Relaxed structures: Li4YNbN4

In Li4YNbN4, every Y atom was replaced by Sc, La or Gd. Each began in the structure of Li4YNbN4, and the atoms and the lattice relaxed within its symmetry.

Li4ScNbN4 (P2/m), held on the lattice of Li4YNbN4, relaxed in PBEsol (VASP):
{"group": "P2/m", "cell": {"a": 5.405, "b": 3.253, "c": 5.747, "beta": 90.23}, "sites": [["Li", "2m", 0.3754, 0, 0.3324], ["Li", "2n", 0.3723, 0.5, 0.8365], ["N", "2m", 0.2142, 0, 0.6851], ["N", "2n", 0.2133, 0.5, 0.154], ["Nb", "1a", 0, 0, 0], ["Sc", "1f", 0, 0.5, 0.5]]}
